Relaxed structures: Pb2SSe

The crystal structure of Pb2SSe was changed from Pmm2 to R-3m or P4/mmm. The composition was held, and the atoms and the lattice relaxed within each structure's symmetry.

Pb2SSe (Pmm2), unstable to distortion according to a learned potential, relaxed in PBEsol (Quantum ESPRESSO):
{"group": "Pmm2", "cell": {"a": 4.245, "b": 5.999, "c": 4.244}, "sites": [["Pb", "1a", 0, 0, 0.2469], ["Pb", "1d", 0.5, 0.5, 0.7501], ["S", "1c", 0.5, 0, 0.7519], ["Se", "1b", 0, 0.5, 0.251]]}

Pb2SSe (started in Pmm2), unstable to distortion according to a learned potential, relaxed in AM05 (SIESTA):
{"group": "P4/mmm", "cell": {"a": 4.286, "c": 6.056}, "sites": [["Pb", "1a", 0, 0, 0], ["Pb", "1d", 0.5, 0.5, 0.5], ["S", "1c", 0.5, 0.5, 0], ["Se", "1b", 0, 0, 0.5]]}

Pb2SSe (R-3m), relaxed in AM05 (SIESTA):
{"group": "R-3m", "cell": {"a": 4.284, "c": 20.937}, "sites": [["Pb", "6c", 0, 0, 0.2533], ["S", "3a", 0, 0, 0], ["Se", "3b", 0, 0, 0.5]]}

Pb2SSe (P4/mmm), relaxed in AM05 (SIESTA):
{"group": "P4/mmm", "cell": {"a": 4.286, "c": 6.056}, "sites": [["Pb", "1a", 0, 0, 0], ["Pb", "1d", 0.5, 0.5, 0.5], ["S", "1b", 0, 0, 0.5], ["Se", "1c", 0.5, 0.5, 0]]}
